Monoclinic Rb2K2Se3S3 from first principles

The starting structure is that of Rb2S3 (Cmc2_1), with half of the Rb replaced by K and half of the S replaced by Se in one ordered arrangement.

How was it computed?
GPAW relaxed the cell in PBE, with GPAW's PBE PAW data sets, plane waves to 500 eV, Gaussian smearing of 0.02 eV. That geometry also served for the hybrid HSE06+D3(BJ) (VASP) and SCAN (GPAW). A copy was also relaxed with the machine-learned potential PET-MAD-S 1.6.

Computing times, on virtual CPUs of a shared server
Method | k-points | One run
PBE (GPAW) | 4×4×3 | 2.3 min on 2 CPUs
SCAN (GPAW) | 4×4×3 | 5 min on 4 CPUs
HSE06+D3(BJ) (VASP) | 2×2×2 | not given
PET-MAD-S 1.6 | n/a | under 1 s on 1 CPU
One run is the wall time to compute the 10-atom cell from scratch, at fixed geometry with those k-points, plus any analysis of its bands, orbitals and charges, which differs between methods.

The formation energy's elemental references include the S8 molecule. In PBE, the valence edge lies off the points of symmetry and was only roughly located, which at times puts the hole mass 10% or more off.

What does the calculation predict?
Property | Method and value
Band gap (eV) | PBE gives 0.84, HSE06+D3(BJ) gives 1.80, SCAN gives 1.10
Formation energy (eV/atom) | PBE gives −0.793, PET-MAD-S 1.6 gives −0.966
Volume per atom (Å³) | PBE gives 32.28, PET-MAD-S 1.6 gives 31.12
Bulk modulus (GPa) | PBE gives 13, PET-MAD-S 1.6 gives 16
Harmonic-mean electron mass (m_e) | PBE gives 0.528
Harmonic-mean hole mass (m_e) | PBE gives 2.37

In PBE the gap is indirect; the valence edge is mainly S p and Se p; the conduction edge is mainly Se p and S p.

What is known of its stability?
At 0 K, PBE finds no imaginary vibration at the zone centre.

Where are the atoms?
The crystal is monoclinic, Cm (No. 8), with a = 10.981 Å, b = 7.532 Å, c = 7.805 Å, β = 90.6°. Its sites are S 4b (0.3443, 0.271, 0.846), 2a (0.8028, 0, 0.991); K 2a (0.4017, 0, 0.184), 2a (0.5906, 0, 0.698); Se 4b (0.1535, 0.254, 0.341), 2a (0.2073, 0, 0.513); Rb 2a (0.8998, 0, 0.467), 2a (0.1022, 0, 0.959).